Crystal record: TaTiRh4Al6 (I4/mmm)

TaTiRh4Al6 was derived from TiRh2Al3 (P4/mmm) by replacing 50% of the Ti by Ta in an ordered pattern.

Method
Our DFT code relaxed the cell in r2SCAN, with our DFT code's soft PAW datasets, plane waves to 500 eV, Gaussian smearing of 0.1 eV. A copy was also relaxed with the hybrid HSE06 (our DFT code) and PBEsol (our DFT code).

Computing times, on virtual CPUs of a shared AMD EPYC server
Method | k-points | One run
r2SCAN (our DFT code) | 8×8×8 | 72 s on 1 CPU
PBEsol (our DFT code) | 8×8×8 | 56 s on 1 CPU
SCAN (VASP) | 8×8×8 | not given
mBEEF (VASP) | 8×8×8 | not given
HSEsol (our DFT code) | 8×8×8 | 53 s on 12 CPUs
HSE06 (our DFT code) | 8×8×8 | 68 s on 12 CPUs
One run is the wall time to compute the 12-atom cell from scratch, at fixed geometry with those k-points, plus any analysis of its bands, orbitals and charges, which differs between methods.

HSE06 tends to make a metal's bands too wide and its moments too large, so a GGA is often nearer to measurement. The density of states is a broadened average over interpolated bands, and can be 20% or more from the value at the Fermi level itself.

Structure
The crystal is tetragonal (I4/mmm). Its primitive cell in extended XYZ format, in Å:
12
Lattice="2.9344 -2.9344 0 2.9344 2.9344 0 -2.9344 0 9.9122" pbc="T T T"
Al 1.467 1.467 4.956
Al 1.467 -1.467 4.956
Al 1.467 1.467 1.926
Al 1.467 -1.467 1.926
Al 1.467 1.467 7.986
Al 1.467 -1.467 7.986
Ta 0 0 0
Ti 2.934 0 0
Rh 0 0 3.427
Rh 2.934 0 3.451
Rh 0 0 6.462
Rh 2.934 0 6.485

Properties
Property | Method and value
Formation energy (eV/atom) | r2SCAN gives −0.898, HSE06 gives −1.027, PBEsol gives −0.829
Volume per atom (Å³) | r2SCAN gives 14.23, HSE06 gives 14.14, PBEsol gives 14.10
Bulk modulus (GPa) | PBEsol gives 180
Density of states within 0.4 eV of E_F (states/eV per atom) | r2SCAN gives 0.33, HSE06 gives 0.26, PBEsol gives 0.35
Shear modulus (GPa) | PBEsol gives 97
Debye temperature from elasticity (K) | PBEsol gives 482

It has no band gap in r2SCAN. It has none in HSEsol or HSE06 either.

Stability
At 0 K, r2SCAN finds no imaginary vibration at the zone centre. Its r2SCAN energy of mixing from TiRh2Al3 and TaRh2Al3 in the P4/mmm structure is −10 meV/atom.